Relaxed structures: NaNiAsO4

In NaNiAsO4, one O atom in 24 (3-fold site) was replaced by H, N or Cl. All runs used one cell of 42 atoms, in which the atoms and the lattice relaxed.

NaNiAsO4 (R-3), spin-polarized, relaxed in r2SCAN:
{"group": "R-3", "cell": {"a": 4.942, "c": 26.4}, "sites": [["As", "6c", 0, 0, 0.0662], ["Na", "6c", 0, 0, 0.2128], ["Ni", "6c", 0, 0, 0.3355], ["O", "6c", 0, 0, 0.1289], ["O", "18f", 0.0004, 0.6575, 0.379]]}

H substituting for O (3-fold site) in NaNiAsO4 (R-3), 1 in 24, spin-polarized, relaxed in r2SCAN:
42
Lattice="-0.0683 8.5985 0.0505 7.3426 4.2399 -0.0092 -2.4067 -1.4656 -8.7957" pbc="T T T"
Ni 0.001 5.669 -8.725
Ni 4.801 5.622 -8.644
O 0.798 1.374 -7.698
O 3.311 2.848 -7.708
O -1.601 -0.075 -7.599
O 0.864 4.188 -7.597
O 0.807 7.145 -7.57
O 3.259 8.502 -7.614
O -1.603 2.838 -7.513
O -1.678 5.699 -7.505
O 3.194 5.677 -7.404
As 0.048 2.781 -7.066
As 2.411 7.153 -6.99
As 4.845 11.358 -7.035
Na 0.295 0.145 -5.572
Na 2.53 3.955 -5.558
Na 4.605 8.654 -5.544
O 0.228 2.667 -5.416
O 4.711 2.715 -5.439
O 2.425 7.37 -5.348
O 2.226 4.389 -3.377
O 0.014 8.135 -3.406
O 5.101 8.613 -3.365
Na 0.009 3.406 -3.327
Na 2.089 6.936 -3.186
Na 5.175 11.23 -3.224
As -0.001 -0.013 -1.826
As 2.413 4.268 -1.726
As 4.872 8.561 -1.719
O 4.069 4.26 -1.281
O 1.533 2.878 -1.207
O 4.057 7.15 -1.195
O 1.582 8.49 -1.175
O 4.049 9.975 -1.239
O 1.649 5.68 -1.119
O 6.469 8.467 -1.085
O 6.475 11.392 -1.131
H 6.439 5.845 -0.82
Ni 2.413 1.392 -0.115
Ni 4.897 2.838 -0.045
Ni -0.029 5.724 0.01
Ni 4.944 5.793 0.006

H substituting for O (3-fold site) in NaNiAsO4 (R-3), 1 in 24, spin-polarized, relaxed in PBEsol:
42
Lattice="-0.0768 8.5859 0.0549 7.319 4.2263 -0.0057 -2.4004 -1.4655 -8.8038" pbc="T T T"
Ni 2.542 4.335 -8.775
Ni -0.004 5.651 -8.747
Ni 4.761 5.605 -8.635
O 0.808 1.346 -7.726
O 3.274 2.841 -7.738
O -1.593 -0.051 -7.623
O 0.866 4.198 -7.624
O 0.767 7.124 -7.584
O 3.252 8.509 -7.628
O -1.623 2.828 -7.536
O -1.663 5.67 -7.528
O 3.191 5.645 -7.392
As 0.048 2.768 -7.1
As 4.823 11.328 -7.064
As 2.387 7.148 -7.007
Na 0.31 0.166 -5.552
O 4.683 2.686 -5.461
Na 2.519 3.915 -5.549
Na 4.566 8.649 -5.529
O 0.239 2.657 -5.439
O 2.401 7.376 -5.355
O 2.206 4.368 -3.371
O -0.005 8.146 -3.385
Na 0.003 3.364 -3.327
O 5.096 8.592 -3.349
Na 2.024 6.905 -3.193
Na 5.175 11.215 -3.231
As -0.008 0.013 -1.794
As 2.406 4.247 -1.709
As 4.851 8.546 -1.694
O 4.085 4.25 -1.282
O 1.506 2.841 -1.198
O 4.046 7.107 -1.167
O 1.606 8.468 -1.166
O 4.012 9.976 -1.227
O 1.629 5.681 -1.116
O 6.468 8.441 -1.056
O 6.445 11.335 -1.119
H 6.4 5.876 -0.755
Ni 4.887 2.832 -0.06
Ni 2.323 9.968 -0.064
Ni -0.03 5.714 0.007

H substituting for O (3-fold site) in NaNiAsO4 (R-3), 1 in 24, spin-polarized, relaxed in HSE06:
42
Lattice="-0.0587 8.6371 0.045 7.3863 4.2675 -0.0085 -2.4252 -1.4694 -8.8131" pbc="T T T"
Ni 0.004 5.698 -8.736
Ni 4.843 5.666 -8.658
O 0.792 1.401 -7.717
O 3.346 2.865 -7.732
O -1.623 -0.092 -7.622
O 0.86 4.201 -7.61
O 0.833 7.183 -7.601
O 3.273 8.532 -7.638
O -1.592 2.858 -7.519
O -1.697 5.741 -7.529
O 3.204 5.725 -7.434
As 0.05 2.801 -7.081
As 4.877 11.421 -7.06
As 2.427 7.189 -7.018
Na 2.554 3.956 -5.551
Na 0.349 0.192 -5.546
O 4.728 2.74 -5.462
Na 4.578 8.726 -5.532
O 0.248 2.679 -5.438
O 2.43 7.42 -5.38
Na 0.002 3.474 -3.373
O 2.225 4.423 -3.37
O 0.015 8.201 -3.397
O 5.14 8.667 -3.363
Na 5.247 11.277 -3.261
Na 2.089 6.948 -3.218
As -0.055 8.606 -1.761
As 2.423 4.291 -1.724
As 4.912 8.603 -1.72
O 4.069 4.278 -1.283
O 1.558 2.908 -1.201
O 4.094 7.202 -1.205
O 1.581 8.531 -1.172
O 4.092 10.008 -1.236
O 1.67 5.696 -1.109
O 6.499 8.511 -1.089
O 6.526 11.457 -1.137
H 6.511 5.811 -0.871
Ni 2.431 1.403 -0.112
Ni 4.923 2.853 -0.043
Ni -0.024 5.745 0.014
Ni 4.963 5.816 -0.003

N substituting for O (3-fold site) in NaNiAsO4 (R-3), 1 in 24, spin-polarized, relaxed in r2SCAN:
42
Lattice="-0.0173 8.5598 0.009 7.3965 4.265 0.0045 -2.4656 -1.4307 -8.7861" pbc="T T T"
Ni -0.016 5.697 -8.768
Ni 4.922 5.65 -8.765
Ni 2.459 9.964 -8.679
O -1.644 -0.032 -7.681
O -1.641 2.838 -7.651
O 0.818 4.215 -7.632
O -1.698 5.71 -7.616
O 0.828 7.163 -7.629
O 0.765 1.388 -7.545
O 3.288 2.862 -7.457
O 3.237 5.699 -7.515
O 3.308 8.508 -7.509
As -0.022 2.829 -7.069
As 2.432 7.123 -7.013
As 4.93 11.4 -7.037
Na 2.27 4.347 -5.597
Na 5.115 8.637 -5.587
Na 0.004 8.332 -5.534
O -0.069 2.975 -5.421
O 2.265 7.092 -5.363
O 5.154 11.397 -5.398
O 2.604 4.267 -3.407
O 4.985 8.445 -3.382
O -0.164 0.068 -3.346
Na -0.188 2.713 -3.229
Na 4.973 3.034 -3.186
Na 2.536 7.102 -3.16
As 2.473 4.263 -1.758
As -0.023 0.062 -1.684
As 4.944 8.532 -1.73
O 1.673 5.69 -1.252
O 1.634 8.514 -1.261
O 1.614 2.867 -1.235
O 4.078 7.156 -1.184
O 4.178 9.977 -1.22
O 4.079 4.21 -1.148
N 6.564 5.809 -1.095
O 6.56 8.511 -1.141
O 6.538 11.451 -1.148
Ni -0.014 5.718 -0.056
Ni 2.474 9.973 -0.091
Ni 4.946 5.682 -0.04

N substituting for O (3-fold site) in NaNiAsO4 (R-3), 1 in 24, spin-polarized, relaxed in PBEsol:
42
Lattice="-0.0214 8.5396 0.0086 7.3852 4.2513 0.0013 -2.4583 -1.4257 -8.7852" pbc="T T T"
Ni 4.916 5.624 -8.774
Ni -0.016 5.683 -8.778
Ni 2.454 9.937 -8.685
O -1.623 -0.004 -7.695
O -1.659 2.825 -7.671
O 0.827 4.222 -7.654
O 0.781 1.36 -7.551
O -1.679 5.678 -7.636
O 0.803 7.143 -7.647
O 3.264 2.855 -7.47
O 3.242 5.664 -7.501
O 3.317 8.51 -7.515
As -0.021 2.82 -7.094
As 4.923 11.372 -7.066
As 2.427 7.109 -7.027
Na 2.237 4.336 -5.589
Na 5.131 8.65 -5.579
Na 0.015 8.297 -5.517
O -0.064 2.981 -5.434
O 2.236 7.086 -5.367
O 5.159 11.355 -5.416
O 2.629 4.265 -3.402
O 4.99 8.397 -3.373
O -0.177 0.086 -3.323
Na -0.245 2.66 -3.247
Na 4.964 3.069 -3.196
Na 2.535 7.09 -3.162
As 2.468 4.251 -1.744
As 4.94 8.5 -1.711
As -0.026 0.078 -1.648
O 1.648 5.693 -1.253
O 1.658 8.494 -1.26
O 1.601 2.828 -1.242
O 4.059 7.109 -1.172
O 4.163 9.966 -1.219
O 4.096 4.197 -1.132
N 6.527 5.824 -1.074
O 6.578 8.482 -1.119
O 6.516 11.399 -1.136
Ni -0.017 5.707 -0.053
Ni 2.471 9.948 -0.095
Ni 4.946 5.662 -0.043

Cl substituting for O (3-fold site) in NaNiAsO4 (R-3), 1 in 24, spin-polarized, relaxed in r2SCAN:
42
Lattice="-0.0187 8.6045 0.0198 7.4263 4.2868 -0.1187 -2.3242 -1.4489 -8.7908" pbc="T T T"
Ni 2.58 1.468 -8.842
Ni 2.703 4.462 -8.826
Ni 5.087 8.541 -8.838
Ni 0.15 5.723 -8.659
Ni 4.916 5.715 -8.695
O 3.493 2.951 -7.838
O 0.903 1.467 -7.662
O 3.423 8.61 -7.735
O 0.958 7.25 -7.575
O -1.526 -0.004 -7.541
O 0.969 4.274 -7.495
O -1.569 5.769 -7.514
O -1.503 2.944 -7.371
O 3.339 5.788 -7.425
As 5.066 2.878 -7.167
As 0.153 2.867 -6.981
As 2.588 7.275 -7.049
Na 4.787 8.823 -5.653
Na 2.598 4.022 -5.637
O 4.824 2.808 -5.517
O 2.678 7.576 -5.427
Na 0.476 8.768 -5.399
O 0.411 2.703 -5.34
O 0.633 7.371 -3.515
Na 0.027 3.732 -3.361
Na 2.875 6.8 -3.371
O 5.012 8.656 -3.41
Na 4.705 2.814 -3.255
O 2.393 4.385 -3.339
Cl 6.467 5.437 -2.878
As 0.237 8.018 -2.062
As 2.423 4.306 -1.663
As 4.903 8.642 -1.748
O 4.063 10.054 -1.256
O 6.535 11.377 -1.333
O 1.523 2.943 -1.158
O 4.07 4.311 -1.227
O 4.076 7.241 -1.211
O 6.515 8.536 -1.175
O 1.661 5.728 -1.068
O 1.539 8.559 -1.144
Ni 2.39 1.486 -0.04

Cl substituting for O (3-fold site) in NaNiAsO4 (R-3), 1 in 24, spin-polarized, relaxed in PBEsol:
42
Lattice="-0.0149 8.587 0.026 7.4233 4.2812 -0.1034 -2.3378 -1.4533 -8.7975" pbc="T T T"
Ni 0.054 0.027 -8.821
Ni 2.567 1.461 -8.846
Ni 2.659 4.443 -8.83
Ni 5.068 8.52 -8.83
Ni 0.135 5.705 -8.663
Ni 4.92 5.721 -8.689
O 3.457 2.948 -7.86
O 0.905 1.441 -7.679
O 3.417 8.611 -7.734
O -1.534 0.02 -7.56
O 0.92 7.221 -7.576
O 0.964 4.281 -7.494
O -1.568 5.732 -7.511
O 3.342 5.739 -7.484
O -1.537 2.935 -7.371
As 5.048 2.873 -7.18
As 2.578 7.24 -7.078
As 0.138 2.857 -6.993
Na 2.588 3.996 -5.632
Na 4.765 8.796 -5.646
O 4.787 2.812 -5.521
O 2.684 7.505 -5.439
Na 0.475 8.75 -5.398
O 0.409 2.671 -5.345
O 0.634 7.392 -3.506
Na 0.023 3.728 -3.372
Na 2.866 6.776 -3.358
O 5.018 8.652 -3.391
O 2.38 4.364 -3.318
Na 4.723 2.816 -3.247
Cl 6.456 5.461 -2.78
As 0.247 8.013 -2.025
As 4.902 8.632 -1.717
As 2.418 4.291 -1.63
O 6.525 11.329 -1.302
O 4.088 4.315 -1.211
O 4.067 7.207 -1.196
O 6.539 8.517 -1.15
O 4.048 10.059 -1.23
O 1.504 2.915 -1.125
O 1.58 8.54 -1.109
O 1.646 5.738 -1.05
